Cd5Be3S7Te (Cm)

Cd5Be3S7Te was modelled from Cd5Zn3S7Te (Cm; itself made from CdS by substitution) by replacing Zn by Mg, then replacing Mg by Be.

Method
We optimised the atoms and lattice with plane-wave HSE06 in VASP, keeping the symmetry. We then ran G0W0@r2SCAN (VASP) on the result.

Computing times, on virtual CPUs of a shared Intel Xeon server
Method | k-points | One run
HSE06 (VASP) | 2×2×2 | not given
r2SCAN (VASP) | 4×4×4 | not given
GLLB-SC (GPAW) | 4×4×4 | 4 min on 2 CPUs
M11 (VASP) | 2×2×2 | not given
G0W0@r2SCAN (VASP) | 2×2×2 | not given
One run is the wall time to compute the 16-atom cell from scratch, at fixed geometry with those k-points, plus any analysis of its bands, orbitals and charges, which differs between methods. Semilocal runs correct the energies, forces and stresses of HSE06 (VASP) for a coarse k-mesh, and a single run's time leaves them out.

The G0W0@r2SCAN gap is rough, as its basis and k-mesh aren't fully converged. Spin-orbit coupling is left out of the properties listed below, though the crystal holds Te. The formation energy's elemental references include the S8 molecule. Optical values are for the mean permittivity over polarisations, from direct transitions, broadened by 0.1 eV or more, and lack excitons, local fields and phonons. They have a k-mesh of their own, which can leave them a few per cent off. For G0W0@r2SCAN they come from the transitions of r2SCAN, all moved by the difference between the direct gaps, which can jump by a few tenths of an eV where that gap changes its k-point or its bands. For HSE06 they come from its own bands, often on a coarser mesh. The onset of absorption is not the band gap. In tests on known crystals, it was typically 23% too low in PBEsol and 8% too low in r2SCAN, but 9% too high with the hybrid HSE06. The HSE06 k-mesh is coarse, which can put its gap about 0.1 eV off.

Properties
Band gap (eV): HSE06 gives 2.36, G0W0@r2SCAN gives 2.60
Formation energy (eV/atom): HSE06 gives −0.759
Volume per atom (Å³): HSE06 gives 21.67
Onset of strong absorption (10 per μm), in eV: HSE06 gives 3.95, G0W0@r2SCAN gives 4.04

In HSE06 the gap is direct; the valence edge is mainly Te p and S p; the conduction edge is mainly S s and Cd s. M11 typically makes a semiconductor's gap 4.2 eV too wide. The hybrid M11 in the program VASP disagrees on the band gap, giving 7.01 eV. WC in the program GPAW disagrees on the band gap, giving 1.26 eV.

Stability
At 0 K, the machine-learned potential MACE-MPA-0 finds no imaginary vibration in a supercell of 32 atoms.

Structure
data_Cd5Be3S7Te
_symmetry_space_group_name_H-M 'Cm'
_symmetry_Int_Tables_number 8
_cell_length_a 13.849
_cell_length_b 7.815
_cell_length_c 6.408
_cell_angle_alpha 90
_cell_angle_beta 90.59
_cell_angle_gamma 90
loop_
_atom_site_label
_atom_site_fract_x
_atom_site_fract_y
_atom_site_fract_z
S1 0.099 0.249 0.9071
S2 0.6582 0 0.3303
S3 0.1872 0 0.3426
S4 0.4108 0.2142 0.402
S5 0.3077 0 0.8367
Be1 0.6554 0 0.0089
Be2 0.1753 0 0.0053
Be3 0.3274 0 0.5004
Cd1 0.0888 0.2436 0.5103
Cd2 0.8299 0 0.4542
Cd3 0.4219 0.2205 0.0067
Te1 0.8179 0 0.8853